Relaxed structures: BiSb3Se2Te4

One point defect at a time was put into a sheet of BiSb3Se2Te4: Se vacancy (next to 1 Bi and 5 Sb); Sb-on-Se antisite (next to 1 Bi and 5 Sb); Sb-on-Te antisite (site 1 of 4). The perfect cell has 20 atoms. Its lattice was held, and the atoms relaxed.

A neutral Sb-on-Se antisite (next to 1 Bi and 5 Sb) in a sheet of BiSb3Se2Te4, 20-atom cell, spin-polarized, relaxed in PBE (GPAW):
20
Lattice="4.247 7.3683 0 -8.4941 0 0 0 0 20.1131" pbc="T T F"
Te -4.247 2.545 6.386
Te 0 2.506 6.495
Te -2.137 6.079 6.458
Te 2.137 6.079 6.458
Bi -4.247 0.027 8.203
Sb -2.119 3.705 8.198
Sb 2.119 3.705 8.198
Bi -4.247 7.354 8.294
Se -6.371 1.229 10.124
Se -2.123 1.229 10.124
Se -4.247 4.895 10.09
Sb 0 4.878 10.098
Sb 0 2.44 11.944
Sb -4.247 2.451 11.914
Sb -2.133 6.145 11.92
Sb 2.133 6.145 11.92
Te -6.37 3.678 13.639
Te -2.124 3.678 13.639
Te 0 7.367 13.626
Te -4.247 7.335 13.731

A neutral Sb-on-Te antisite (site 1 of 4) in a sheet of BiSb3Se2Te4, 20-atom cell, relaxed in PBE (GPAW):
20
Lattice="4.247 7.3683 0 -8.4941 0 0 0 0 20.1131" pbc="T T F"
Te 0 2.524 6.471
Te -4.247 2.555 6.511
Te -2.121 6.045 6.469
Te 2.121 6.045 6.469
Bi 0 7.348 8.235
Bi -4.247 7.353 8.237
Sb -6.352 3.695 8.269
Sb -2.142 3.695 8.269
Se -4.247 4.871 9.916
Se -6.369 1.24 10.121
Se -2.125 1.24 10.121
Se 0 4.923 10.101
Sb 0 2.438 11.9
Sb -2.058 6.174 11.932
Sb 2.058 6.174 11.932
Sb -4.247 2.411 11.984
Te -2.118 3.692 13.622
Te 2.118 3.692 13.622
Te 4.247 7.367 13.602
Sb 0 7.358 13.673
